Relaxed structures: TaWS3Te

One point defect at a time was put into TaWS3Te: Te vacancy; Te-on-W antisite; S interstitial. The perfect cell has 24 atoms. Its lattice was held, and the atoms relaxed.

TaWS3Te (P3m1), relaxed in r2SCAN+rVV10 (VASP):
{"group": "P3m1", "cell": {"a": 3.341, "c": 12.714}, "sites": [["S", "1a", 0, 0, 0.1347], ["S", "1a", 0, 0, 0.3782], ["S", "1c", "2/3", "1/3", 0.6168], ["Ta", "1c", "2/3", "1/3", 0.2567], ["Te", "1c", "2/3", "1/3", 0.8821], ["W", "1a", 0, 0, 0.7315]]}

TaWS3Te (P3m1), relaxed in rev-vdW-DF2 (VASP):
{"group": "P3m1", "cell": {"a": 3.336, "c": 12.57}, "sites": [["S", "1a", 0, 0, 0.132], ["S", "1a", 0, 0, 0.3804], ["S", "1c", "2/3", "1/3", 0.6144], ["Ta", "1c", "2/3", "1/3", 0.2564], ["Te", "1c", "2/3", "1/3", 0.8855], ["W", "1a", 0, 0, 0.7313]]}

A neutral Te vacancy in TaWS3Te (P3m1), 24-atom cell, relaxed in r2SCAN+rVV10 (VASP):
{"group": "P3m1", "cell": {"a": 6.682, "c": 12.714}, "sites": [["S", "1a", 0, 0, 0.389], ["S", "1c", "2/3", "1/3", 0.6256], ["S", "1c", "2/3", "1/3", 0.8627], ["S", "3d", 0.0085, 0.5042, 0.3801], ["S", "3d", 0.1651, 0.3303, 0.6217], ["S", "3d", 0.1655, 0.331, 0.8672], ["Ta", "1a", 0, 0, 0.7444], ["Ta", "3d", 0.0106, 0.5053, 0.744], ["Te", "3d", 0.5013, 0.0026, 0.1179], ["W", "1c", "2/3", "1/3", 0.2691], ["W", "3d", 0.157, 0.3141, 0.2674]]}

A neutral Te-on-W antisite in TaWS3Te (P3m1), 24-atom cell, relaxed in r2SCAN+rVV10 (VASP):
{"group": "P3m1", "cell": {"a": 6.682, "c": 12.714}, "sites": [["S", "1a", 0, 0, 0.6168], ["S", "1a", 0, 0, 0.8672], ["S", "1b", "1/3", "2/3", 0.3767], ["S", "3d", 0.3733, 0.1867, 0.3948], ["S", "3d", 0.5009, 0.0018, 0.6224], ["S", "3d", 0.501, 0.002, 0.8628], ["Ta", "1b", "1/3", "2/3", 0.7423], ["Ta", "3d", 0.322, 0.161, 0.742], ["Te", "1a", 0, 0, 0.3047], ["Te", "1b", "1/3", "2/3", 0.1164], ["Te", "3d", 0.3478, 0.1739, 0.1051], ["W", "3d", 0.5012, 0.0024, 0.265]]}

A neutral Te-on-W antisite in TaWS3Te (P3m1), 24-atom cell, relaxed in rev-vdW-DF2 (VASP):
{"group": "P3m1", "cell": {"a": 6.672, "c": 12.57}, "sites": [["S", "1a", 0, 0, 0.6181], ["S", "1a", 0, 0, 0.8668], ["S", "1b", "1/3", "2/3", 0.379], ["S", "3d", 0.0001, 0.5001, 0.8669], ["S", "3d", 0.0008, 0.5004, 0.6195], ["S", "3d", 0.375, 0.1875, 0.3973], ["Ta", "1b", "1/3", "2/3", 0.7433], ["Ta", "3d", 0.3316, 0.1658, 0.7425], ["Te", "1a", 0, 0, 0.302], ["Te", "1b", "1/3", "2/3", 0.113], ["Te", "3d", 0.346, 0.173, 0.1015], ["W", "3d", 0.5017, 0.0033, 0.265]]}

A neutral S interstitial in TaWS3Te (P3m1), 24-atom cell, relaxed in r2SCAN+rVV10 (VASP):
{"group": "P3m1", "cell": {"a": 6.682, "c": 12.714}, "sites": [["S", "1a", 0, 0, 0.3949], ["S", "1b", "1/3", "2/3", 0.0009], ["S", "1c", "2/3", "1/3", 0.6065], ["S", "1c", "2/3", "1/3", 0.8574], ["S", "3d", 0.014, 0.507, 0.3961], ["S", "3d", 0.1671, 0.3342, 0.848], ["S", "3d", 0.1685, 0.337, 0.6098], ["Ta", "1a", 0, 0, 0.7287], ["Ta", "3d", 0.5061, 0.0123, 0.73], ["Te", "1a", 0, 0, 0.121], ["Te", "3d", 0.5076, 0.0153, 0.1325], ["W", "1c", "2/3", "1/3", 0.3002], ["W", "3d", 0.162, 0.324, 0.2775]]}

A neutral S interstitial in TaWS3Te (P3m1), 24-atom cell, relaxed in rev-vdW-DF2 (VASP):
{"group": "P3m1", "cell": {"a": 6.672, "c": 12.57}, "sites": [["S", "1a", 0, 0, 0.3968], ["S", "1b", "1/3", "2/3", 0.9969], ["S", "1c", "2/3", "1/3", 0.606], ["S", "1c", "2/3", "1/3", 0.8598], ["S", "3d", 0.0139, 0.5069, 0.3985], ["S", "3d", 0.1667, 0.3333, 0.8515], ["S", "3d", 0.168, 0.336, 0.6081], ["Ta", "1a", 0, 0, 0.7288], ["Ta", "3d", 0.5046, 0.0092, 0.7308], ["Te", "1a", 0, 0, 0.1172], ["Te", "3d", 0.508, 0.016, 0.1294], ["W", "1c", "2/3", "1/3", 0.2991], ["W", "3d", 0.1624, 0.3248, 0.2774]]}
